Relaxed structures: Y3Si6N11

A uniaxial stress strained Y3Si6N11 along [001]. Positive strain is tensile. Indices refer to the conventional cell of the ordered crystal (P4bm). The atoms and the rest of the lattice relaxed, so that the only stress is the imposed one.

Y3Si6N11 (P4bm), relaxed in PBE (VASP):
{"group": "P4bm", "cell": {"a": 9.96, "c": 4.888}, "sites": [["N", "2b", 0, 0.5, 0.0741], ["N", "4c", 0.1534, 0.6534, 0.6979], ["N", "8d", 0.0786, 0.1814, 0.6558], ["N", "8d", 0.0798, 0.7772, 0.1784], ["Si", "4c", 0.1193, 0.6193, 0.0455], ["Si", "8d", 0.0804, 0.7923, 0.5326], ["Y", "2a", 0, 0, 0.9736], ["Y", "4c", 0.1831, 0.3169, 0.9833]]}

Y3Si6N11 (P4bm), -2% uniaxial strain along [001], relaxed in PBE (VASP):
{"group": "P4bm", "cell": {"a": 9.988, "c": 4.79}, "sites": [["N", "2b", 0, 0.5, 0.0799], ["N", "4c", 0.1524, 0.6524, 0.6937], ["N", "8d", 0.0792, 0.1812, 0.6559], ["N", "8d", 0.0795, 0.777, 0.1745], ["Si", "4c", 0.1186, 0.6186, 0.0455], ["Si", "8d", 0.0798, 0.7922, 0.5333], ["Y", "2a", 0, 0, 0.976], ["Y", "4c", 0.1836, 0.3164, 0.9899]]}

Y3Si6N11 (P4bm), -1% uniaxial strain along [001], relaxed in PBE (VASP):
{"group": "P4bm", "cell": {"a": 9.974, "c": 4.839}, "sites": [["N", "2b", 0, 0.5, 0.0769], ["N", "4c", 0.1529, 0.6529, 0.6958], ["N", "8d", 0.0789, 0.1813, 0.6559], ["N", "8d", 0.0797, 0.7771, 0.1765], ["Si", "4c", 0.1189, 0.6189, 0.0455], ["Si", "8d", 0.0802, 0.7923, 0.5329], ["Y", "2a", 0, 0, 0.9748], ["Y", "4c", 0.1833, 0.3167, 0.9866]]}

Y3Si6N11 (P4bm), +1% uniaxial strain along [001], relaxed in PBE (VASP):
{"group": "P4bm", "cell": {"a": 9.946, "c": 4.937}, "sites": [["N", "2b", 0, 0.5, 0.0714], ["N", "4c", 0.1538, 0.6538, 0.6998], ["N", "8d", 0.0784, 0.1815, 0.6556], ["N", "8d", 0.08, 0.7773, 0.1803], ["Si", "4c", 0.1196, 0.6196, 0.0457], ["Si", "8d", 0.0807, 0.7922, 0.5324], ["Y", "2a", 0, 0, 0.9725], ["Y", "4c", 0.1828, 0.3172, 0.9802]]}

Y3Si6N11 (P4bm), +2% uniaxial strain along [001], relaxed in PBE (VASP):
{"group": "P4bm", "cell": {"a": 9.934, "c": 4.986}, "sites": [["N", "2b", 0, 0.5, 0.0688], ["N", "4c", 0.1542, 0.6542, 0.7017], ["N", "8d", 0.0782, 0.1816, 0.6553], ["N", "8d", 0.0801, 0.7773, 0.1821], ["Si", "4c", 0.1199, 0.6199, 0.0459], ["Si", "8d", 0.0809, 0.7922, 0.5321], ["Y", "2a", 0, 0, 0.9714], ["Y", "4c", 0.1826, 0.3174, 0.9774]]}

Y3Si6N11 (P4bm), +2% uniaxial strain along [001], other dimensions held, relaxed in PBE (VASP):
{"group": "P4bm", "cell": {"a": 9.96, "c": 4.986}, "sites": [["N", "2b", 0, 0.5, 0.0668], ["N", "4c", 0.1549, 0.6549, 0.7022], ["N", "8d", 0.0779, 0.1814, 0.6554], ["N", "8d", 0.0803, 0.7771, 0.1824], ["Si", "4c", 0.1198, 0.6198, 0.0462], ["Si", "8d", 0.0812, 0.7924, 0.5324], ["Y", "2a", 0, 0, 0.9715], ["Y", "4c", 0.1829, 0.3171, 0.9764]]}
